Relaxed structures: Hf5TiRh4

In Hf5TiRh4, every Ti atom was replaced by Al, Sc or Zr. Each began in the structure of Hf5TiRh4, and the atoms and the lattice relaxed within its symmetry.

Hf5TiRh4 (P4/mmm), relaxed in PBEsol (VASP):
{"group": "P4/mmm", "cell": {"a": 3.263, "c": 16.096}, "sites": [["Hf", "1a", 0, 0, 0], ["Hf", "2g", 0, 0, 0.1954], ["Hf", "2g", 0, 0, 0.3907], ["Rh", "2h", 0.5, 0.5, 0.097], ["Rh", "2h", 0.5, 0.5, 0.2888], ["Ti", "1d", 0.5, 0.5, 0.5]]}

Hf5AlRh4 (P4/mmm), relaxed in PBEsol (VASP):
{"group": "P4/mmm", "cell": {"a": 3.325, "c": 15.423}, "sites": [["Al", "1d", 0.5, 0.5, 0.5], ["Hf", "1a", 0, 0, 0], ["Hf", "2g", 0, 0, 0.1977], ["Hf", "2g", 0, 0, 0.3936], ["Rh", "2h", 0.5, 0.5, 0.0988], ["Rh", "2h", 0.5, 0.5, 0.2984]]}

Hf5ScRh4 (P4/mmm), relaxed in PBEsol (VASP):
{"group": "P4/mmm", "cell": {"a": 3.278, "c": 16.52}, "sites": [["Hf", "1a", 0, 0, 0], ["Hf", "2g", 0, 0, 0.1895], ["Hf", "2g", 0, 0, 0.3774], ["Rh", "2h", 0.5, 0.5, 0.094], ["Rh", "2h", 0.5, 0.5, 0.2812], ["Sc", "1d", 0.5, 0.5, 0.5]]}

Hf5ZrRh4 (P4/mmm), relaxed in PBEsol (VASP):
{"group": "P4/mmm", "cell": {"a": 3.272, "c": 16.53}, "sites": [["Hf", "1a", 0, 0, 0], ["Hf", "2g", 0, 0, 0.1897], ["Hf", "2g", 0, 0, 0.3794], ["Rh", "2h", 0.5, 0.5, 0.0942], ["Rh", "2h", 0.5, 0.5, 0.2813], ["Zr", "1d", 0.5, 0.5, 0.5]]}
